Relaxed structures: Sn3Se2S4

Sheets with different numbers of (001) layers were taken from layered Sn3Se2S4, stacked as in the bulk. Indices refer to the conventional cell of the ordered crystal (P-1). On the hexagonal axes of the simpler crystal in which S and Se aren't told apart, (001) is of the type {0001}. Each sheet stands free in vacuum, and its atoms and in-plane lattice relaxed.

A sheet of Sn3Se2S4 (P-1), 1 layer, relaxed in PBE+D3(BJ):
9
Lattice="6.437 -0.0007 0 -3.218 5.5744 0 0 0 16.2434" pbc="T T F"
Se 2.154 3.716 6.49
S -1.076 1.864 6.653
S -1.076 5.568 6.653
Sn 0 0.034 8.122
Sn 3.219 1.824 8.122
Sn 0 3.716 8.122
S 1.076 1.864 9.591
S 1.077 5.568 9.591
Se 4.284 3.716 9.753

A sheet of Sn3Se2S4 (P-1), 2 layers, relaxed in PBE+D3(BJ):
18
Lattice="6.4441 -0.0003 0 -3.2212 5.5809 0 0 0 22.1423" pbc="T T F"
Se 2.155 3.722 6.488
S -1.075 1.865 6.651
S -1.076 5.575 6.654
Sn 0 0.036 8.12
Sn 3.222 1.824 8.116
Sn 0.003 3.72 8.12
S 1.077 1.871 9.587
S 1.083 5.576 9.586
Se 4.285 3.714 9.742
Se 2.178 0.037 12.4
S -1.058 1.88 12.555
S 2.159 3.756 12.556
Sn 0.016 0.031 14.022
Sn 3.242 1.927 14.027
Sn 0.019 3.715 14.022
S 1.094 1.886 15.492
S -2.126 3.757 15.489
Se 4.308 0.029 15.654
